Relaxed structures: RuP

In RuP, every Ru atom was replaced by Cu or Rh. Each began in the structure of RuP, and the atoms and the lattice relaxed within its symmetry.

RuP (Cmcm), relaxed in PBEsol (our DFT code):
{"group": "Cmcm", "cell": {"a": 3.545, "b": 7.661, "c": 4.369}, "sites": [["P", "4c", 0, 0.0959, 0.25], ["Ru", "4c", 0, 0.2187, 0.75]]}

RuP (Cmcm), relaxed in rev-vdW-DF2 (VASP):
{"group": "Cmcm", "cell": {"a": 3.544, "b": 7.753, "c": 4.424}, "sites": [["P", "4c", 0, 0.0963, 0.25], ["Ru", "4c", 0, 0.2179, 0.75]]}

RuP (Cmcm), relaxed in r2SCAN (our DFT code):
{"group": "Cmcm", "cell": {"a": 3.613, "b": 7.622, "c": 4.4}, "sites": [["P", "4c", 0, 0.0993, 0.25], ["Ru", "4c", 0, 0.2199, 0.75]]}

RuP (Cmcm), relaxed in mBEEF (VASP):
{"group": "Cmcm", "cell": {"a": 3.591, "b": 7.583, "c": 4.361}, "sites": [["P", "4c", 0, 0.0973, 0.25], ["Ru", "4c", 0, 0.2204, 0.75]]}

CuP (Cmcm), relaxed in PBEsol (our DFT code):
{"group": "Cmcm", "cell": {"a": 3.731, "b": 7.245, "c": 4.318}, "sites": [["Cu", "4c", 0, 0.2394, 0.75], ["P", "4c", 0, 0.0817, 0.25]]}

CuP (Cmcm), relaxed in rev-vdW-DF2 (VASP):
{"group": "Cmcm", "cell": {"a": 3.651, "b": 7.362, "c": 4.507}, "sites": [["Cu", "4c", 0, 0.2421, 0.75], ["P", "4c", 0, 0.0719, 0.25]]}

CuP (Cmcm), relaxed in r2SCAN (our DFT code):
{"group": "Cmcm", "cell": {"a": 3.773, "b": 7.26, "c": 4.346}, "sites": [["Cu", "4c", 0, 0.24, 0.75], ["P", "4c", 0, 0.082, 0.25]]}

CuP (Cmcm), relaxed in mBEEF (VASP):
{"group": "Cmcm", "cell": {"a": 3.817, "b": 7.234, "c": 4.295}, "sites": [["Cu", "4c", 0, 0.2401, 0.75], ["P", "4c", 0, 0.0842, 0.25]]}

RhP (Cmcm), relaxed in PBEsol (our DFT code):
{"group": "Cmcm", "cell": {"a": 3.544, "b": 7.832, "c": 4.352}, "sites": [["P", "4c", 0, 0.0934, 0.25], ["Rh", "4c", 0, 0.2215, 0.75]]}

RhP (Cmcm), relaxed in rev-vdW-DF2 (VASP):
{"group": "Cmcm", "cell": {"a": 3.548, "b": 7.928, "c": 4.414}, "sites": [["P", "4c", 0, 0.0944, 0.25], ["Rh", "4c", 0, 0.2201, 0.75]]}

RhP (Cmcm), relaxed in r2SCAN (our DFT code):
{"group": "Cmcm", "cell": {"a": 3.585, "b": 7.851, "c": 4.385}, "sites": [["P", "4c", 0, 0.0961, 0.25], ["Rh", "4c", 0, 0.2221, 0.75]]}

RhP (Cmcm), relaxed in mBEEF (VASP):
{"group": "Cmcm", "cell": {"a": 3.574, "b": 7.778, "c": 4.351}, "sites": [["P", "4c", 0, 0.095, 0.25], ["Rh", "4c", 0, 0.2232, 0.75]]}

CuP (Cmcm), held on the lattice of RuP, relaxed in PBEsol (our DFT code):
{"group": "Cmcm", "cell": {"a": 3.545, "b": 7.661, "c": 4.369}, "sites": [["Cu", "4c", 0, 0.2351, 0.75], ["P", "4c", 0, 0.0733, 0.25]]}

CuP (Cmcm), held on the lattice of RuP, relaxed in rev-vdW-DF2 (VASP):
{"group": "Cmcm", "cell": {"a": 3.544, "b": 7.753, "c": 4.424}, "sites": [["Cu", "4c", 0, 0.2397, 0.75], ["P", "4c", 0, 0.068, 0.25]]}

CuP (Cmcm), held on the lattice of RuP, relaxed in r2SCAN (our DFT code):
{"group": "Cmcm", "cell": {"a": 3.613, "b": 7.622, "c": 4.4}, "sites": [["Cu", "4c", 0, 0.2376, 0.75], ["P", "4c", 0, 0.0738, 0.25]]}

CuP (Cmcm), held on the lattice of RuP, relaxed in mBEEF (VASP):
{"group": "Cmcm", "cell": {"a": 3.59, "b": 7.584, "c": 4.361}, "sites": [["Cu", "4c", 0, 0.2402, 0.75], ["P", "4c", 0, 0.0721, 0.25]]}
